Relaxed structures: PtPd2Ag3

One point defect at a time was put into PtPd2Ag3: Ag vacancy; Pt-on-Ag antisite; Ag-on-Pt antisite. The perfect cell has 36 atoms. Its lattice was held, and the atoms relaxed.

PtPd2Ag3 (P-3m1), relaxed in PBEsol:
{"group": "P-3m1", "cell": {"a": 5.604, "c": 6.87}, "sites": [["Ag", "6i", 0.1676, 0.3353, 0.6669], ["Pd", "1a", 0, 0, 0], ["Pd", "3e", 0, 0.5, 0], ["Pt", "2d", "1/3", "2/3", 0.3209]]}

A neutral Ag vacancy in PtPd2Ag3 (P-3m1), 36-atom cell, relaxed in r2SCAN:
35
Lattice="-2.8306 -4.9028 6.9319 5.6613 0 6.9319 -2.8306 4.9028 6.9319" pbc="T T T"
Ag -1.432 -0.815 4.62
Ag 1.427 -0.807 4.62
Ag -0.059 1.726 4.604
Pd -1.412 -2.454 6.921
Pd 1.413 -2.452 6.938
Pd 0.002 0.022 6.917
Pd 2.841 -0.009 6.93
Pd -1.422 2.481 6.901
Pt -2.818 -1.639 9.129
Pt 0.019 3.272 9.135
Ag -1.404 -4.081 9.243
Pt 2.838 -1.656 9.154
Ag 0.003 -1.638 9.244
Ag -1.417 0.831 9.231
Ag 1.44 0.825 9.237
Ag 4.248 0.812 9.232
Ag -2.825 3.246 9.238
Ag -1.52 -0.803 11.538
Pt -0.017 -3.263 11.647
Ag 2.851 -3.301 11.564
Ag 1.407 -0.832 11.561
Ag -0.007 1.645 11.556
Ag 1.453 4.074 11.564
Pt -2.84 1.642 11.655
Pt 2.824 1.639 11.655
Pd -5.633 -0.019 13.844
Pd -2.856 0 13.835
Pd 1.415 -2.462 13.863
Pd -1.418 -2.439 13.855
Pd -0.01 -0.012 13.879
Pd 2.826 0.006 13.869
Pd 1.419 2.439 13.871
Ag 0.047 -1.647 16.235
Ag -1.418 0.811 16.179
Ag 1.442 0.777 16.24

A neutral Ag vacancy in PtPd2Ag3 (P-3m1), 36-atom cell, relaxed in PBEsol:
35
Lattice="-2.8019 -4.853 6.8702 5.6038 0 6.8702 -2.8019 4.853 6.8702" pbc="T T T"
Ag -1.416 -0.807 4.579
Ag 1.411 -0.802 4.578
Ag -0.052 1.701 4.565
Pd -1.406 2.455 6.841
Pd -1.399 -2.429 6.861
Pd 1.398 -2.428 6.874
Pd 0.002 0.019 6.857
Pd 2.811 -0.008 6.867
Pt -2.792 -1.62 9.059
Pt 2.808 -1.637 9.079
Pt 0.017 3.238 9.063
Ag -1.391 -4.04 9.159
Ag 0.002 -1.62 9.162
Ag -1.404 0.821 9.152
Ag 1.423 0.816 9.156
Ag 4.204 0.805 9.151
Ag -2.797 3.215 9.156
Ag -1.495 -0.797 11.438
Ag 2.821 -3.266 11.46
Pt -0.015 -3.23 11.535
Ag 1.394 -0.82 11.458
Pt -2.814 1.619 11.543
Ag -0.006 1.627 11.453
Pt 2.8 1.627 11.543
Ag 1.437 4.034 11.459
Pd -1.403 -2.416 13.733
Pd 1.401 -2.436 13.74
Pd -5.578 -0.019 13.719
Pd -2.826 -0.002 13.713
Pd 2.799 0.007 13.746
Pd 1.405 2.416 13.746
Pd -0.009 -0.01 13.754
Ag -1.404 0.804 16.034
Ag 0.043 -1.627 16.085
Ag 1.424 0.772 16.09

A neutral Pt-on-Ag antisite in PtPd2Ag3 (P-3m1), 36-atom cell, relaxed in r2SCAN:
36
Lattice="-2.8306 -4.9028 6.9319 5.6613 0 6.9319 -2.8306 4.9028 6.9319" pbc="T T T"
Ag -1.422 -0.827 4.625
Ag 1.419 -0.836 4.619
Ag 0.018 1.636 4.626
Pd 1.399 -2.45 6.921
Pd 0.001 0.001 6.935
Pd 2.832 -0.005 6.926
Pd 1.435 2.442 6.946
Pd -1.399 2.464 6.917
Pd -1.438 -2.435 6.956
Pt 2.822 -1.632 9.145
Pt -0.004 3.268 9.15
Ag -1.413 -4.081 9.235
Pt -2.848 -1.617 9.19
Ag -0.005 -1.64 9.246
Ag -1.421 0.829 9.23
Ag 4.243 0.815 9.227
Ag -2.834 3.252 9.239
Ag 1.433 0.826 9.252
Ag 1.409 4.086 11.545
Pt 0.009 -3.271 11.647
Ag 2.825 -3.263 11.551
Pt -4.22 -0.833 11.553
Ag -1.41 -0.832 11.562
Ag 1.436 -0.811 11.559
Ag 0.003 1.645 11.555
Pt -2.855 1.586 11.651
Pt 2.864 1.673 11.651
Pd -5.649 -0.012 13.834
Pd -2.842 -0.014 13.848
Pd 1.419 -2.445 13.869
Pd -0.002 0.004 13.863
Pd 2.824 0.008 13.866
Pd 1.406 2.45 13.868
Ag -0.001 -1.635 16.18
Ag -1.442 0.828 16.155
Ag 1.41 0.824 16.179

A neutral Pt-on-Ag antisite in PtPd2Ag3 (P-3m1), 36-atom cell, relaxed in PBEsol:
36
Lattice="-2.8019 -4.853 6.8702 5.6038 0 6.8702 -2.8019 4.853 6.8702" pbc="T T T"
Ag -1.407 -0.817 4.583
Ag 1.405 -0.825 4.578
Ag 0.015 1.62 4.583
Pd -1.418 -2.413 6.89
Pd 1.387 -2.425 6.861
Pd 0.002 0.001 6.872
Pd 2.803 -0.005 6.865
Pd -1.388 2.438 6.856
Pd 1.418 2.42 6.882
Pt -2.819 -1.602 9.111
Pt 2.794 -1.616 9.071
Ag -1.406 0.82 9.149
Ag 4.2 0.807 9.148
Pt -0.003 3.235 9.074
Ag -1.399 -4.039 9.154
Ag -0.005 -1.623 9.162
Ag 1.416 0.816 9.168
Ag -2.805 3.221 9.158
Ag 2.797 -3.231 11.448
Ag 1.395 4.044 11.443
Pt 0.007 -3.238 11.537
Pt -4.181 -0.823 11.456
Ag -1.397 -0.82 11.457
Ag 1.419 -0.804 11.455
Pt -2.821 1.578 11.537
Ag 0.003 1.627 11.451
Pt 2.83 1.65 11.54
Pd 1.405 -2.422 13.746
Pd -5.594 -0.011 13.715
Pd -2.812 -0.011 13.725
Pd -0.002 0.003 13.74
Pd 2.797 0.005 13.743
Pd 1.392 2.424 13.745
Ag -0.001 -1.618 16.037
Ag -1.424 0.818 16.014
Ag 1.396 0.815 16.036

A neutral Ag-on-Pt antisite in PtPd2Ag3 (P-3m1), 36-atom cell, relaxed in r2SCAN:
{"group": "R3", "cell": {"a": 9.806, "c": 20.796}, "sites": [["Ag", "3a", 0, 0, 0.4419], ["Ag", "9b", 0.0012, 0.835, 0.8891], ["Ag", "9b", 0.0012, 0.4992, 0.7775], ["Ag", "9b", 0.1656, 0.1649, 0.2222], ["Ag", "9b", 0.1659, 0.3334, 0.7775], ["Ag", "9b", 0.1661, 0.3344, 0.4443], ["Ag", "9b", 0.1664, 0.667, 0.2234], ["Pd", "9b", 0.0002, 0.1668, 0.6667], ["Pd", "9b", 0.0004, 0.1677, 0.3329], ["Pd", "9b", 0.002, 0.6675, 0.0006], ["Pd", "9b", 0.1668, 0.4992, 0.6663], ["Pt", "3a", 0, 0, 0.1064], ["Pt", "3a", 0, 0, 0.7735], ["Pt", "9b", 0.0007, 0.3318, 0.5589]]}

A neutral Ag-on-Pt antisite in PtPd2Ag3 (P-3m1), 36-atom cell, relaxed in PBEsol:
{"group": "R3", "cell": {"a": 9.706, "c": 20.611}, "sites": [["Ag", "3a", 0, 0, 0.7757], ["Ag", "9b", 0.0009, 0.4992, 0.1108], ["Ag", "9b", 0.0009, 0.8348, 0.2223], ["Ag", "9b", 0.1657, 0.1652, 0.5555], ["Ag", "9b", 0.1659, 0.3334, 0.1109], ["Ag", "9b", 0.1661, 0.3341, 0.7777], ["Ag", "9b", 0.1665, 0.6669, 0.5566], ["Pd", "9b", 0.0001, 0.1668, 0], ["Pd", "9b", 0.0003, 0.1675, 0.6662], ["Pd", "9b", 0.0017, 0.6674, 0.3338], ["Pd", "9b", 0.1667, 0.4994, 0.9997], ["Pt", "3a", 0, 0, 0.1071], ["Pt", "3a", 0, 0, 0.4401], ["Pt", "9b", 0.0005, 0.3322, 0.8922]]}
